Crystal record: ErFe3B4O12 (R32)

The starting structure is Materials Project mp-1189650.

Method
VASP relaxed the atoms and the lattice in PBE+U, with PBE PAW potentials (B, O, Fe_pv, Er_3), a 520 eV cutoff, Gaussian smearing of 0.05 eV, U = 5.3 eV on Fe d and 4×4×4 k-points along the computed cell's own vectors. r2SCAN was run once at that geometry, with no U, from the same starting spins. The spins are collinear and spin–orbit coupling is left out, so no moment has an orbital part. An atom's moment is the part within a sphere round it, so the atoms' moments needn't add up to the cell's. In a test, such moments on V to Ni lay typically 0.2 to 0.4 μB from measured ordered moments. In a test, a search of spin orders like the one below ended with antiparallel spins for three in four known antiferromagnets, and with parallel ones for seven in eight ferromagnets.

Computing times, on virtual CPUs of a shared Intel Xeon server
Method | k-points | Work | Runs | Total CPU time
PBE+U (VASP) | 4×4×4 | 1 cell of 20 atoms, relaxed | 5 | 42 min
r2SCAN (VASP) | 4×4×4 | 1 cell of 20 atoms, fixed geometry | 1 | 28 min
A total includes any relaxation, mostly from another method's geometry, and further runs for band edges, spin states, other properties or references, whose cells and meshes can differ.

The 4f electrons of Er are frozen in the core, as in Er³⁺, so no computed moment includes theirs. By Hund's rules the free ion has 9 μB, from spin and orbit together, and a crystal's field can lower that. The PBE+U formation energy is against the pure elements, each relaxed by the same method but with no U on Fe. It includes the fitted corrections of Wang et al. (2021) that the Materials Project uses: −0.687 eV for each O and −2.256 eV for each Fe. In a test on known compounds, such values lay typically 0.05 eV per atom from measured enthalpies, and over 0.18 in one case of ten. It doesn't show whether the crystal is stable against other compounds.

Structure
The crystal is trigonal (R32). Its 20-atom cell in extended XYZ format, in Å:
20
Lattice="4.8045 2.7739 2.5466 -4.8045 2.7739 2.5466 0 -5.5478 2.5466" pbc="T T T"
B 0 0 3.82
B 2.162 3.744 3.82
B -4.324 0 3.82
B 2.162 -3.744 3.82
O -0.691 -1.197 3.82
O 1.383 0 3.82
O -0.691 1.197 3.82
O -1.952 -3.382 3.82
O 3.905 0 3.82
O -1.952 3.382 3.82
O 2.912 2.584 3.916
O -3.694 1.23 3.916
O 0.782 -3.814 3.916
O 0.782 3.814 3.724
O 2.912 -2.584 3.724
O -3.694 -1.23 3.724
Fe 2.635 -0.983 2.547
Fe -0.466 2.774 2.547
Fe -2.169 -1.791 2.547
Er 0 0 0

Spin moments in μB, without the 4f electrons of Er, in the same order of atoms:
PBE+U: 0.01 0.00 0.00 0.02 0.00 0.00 0.15 0.00 0.00 0.14 −0.07 0.08 0.08 0.08 0.08 −0.07 4.36 4.36 −4.35 0.01
r2SCAN: 0.01 0.00 0.00 0.02 0.01 0.01 0.19 0.00 0.00 0.18 −0.09 0.10 0.10 0.10 0.10 −0.09 4.20 4.20 −4.19 0.01

Results
Property | Method and value
Net spin moment of the 20-atom cell, without the 4f electrons of Er | PBE+U gives 5.00 μB, r2SCAN gives 5.00 μB
Formation energy | PBE+U gives −2.586 eV/atom
Volume | PBE+U gives 10.18 Å³ per atom

In PBE+U the state given has antiparallel spins that don't cancel, and a gap at the computed k-points. Its spins started with sizes of 5 μB on Fe. The crystal was first relaxed from a start with parallel spins, and one other pattern of signs was then tried at that geometry. That lay 18 meV per atom of Fe below the first state, so it was relaxed in its turn and is the one given. The first had parallel spins, with a net moment of 15.00 μB for this cell. An order that wasn't tried may lie lower. The relaxation kept the symmetry of the atoms and their starting spins. Any distortions of under 0.02 Å were then averaged out.

Experiment
The measured lattice constant a is 9.566 Å at 296 K (Malakhovskii et al., 2014), while PBE+U gives 9.609 Å. The measured lattice constant c is 7.591 Å at 296 K (Malakhovskii et al., 2014), while PBE+U gives 7.640 Å.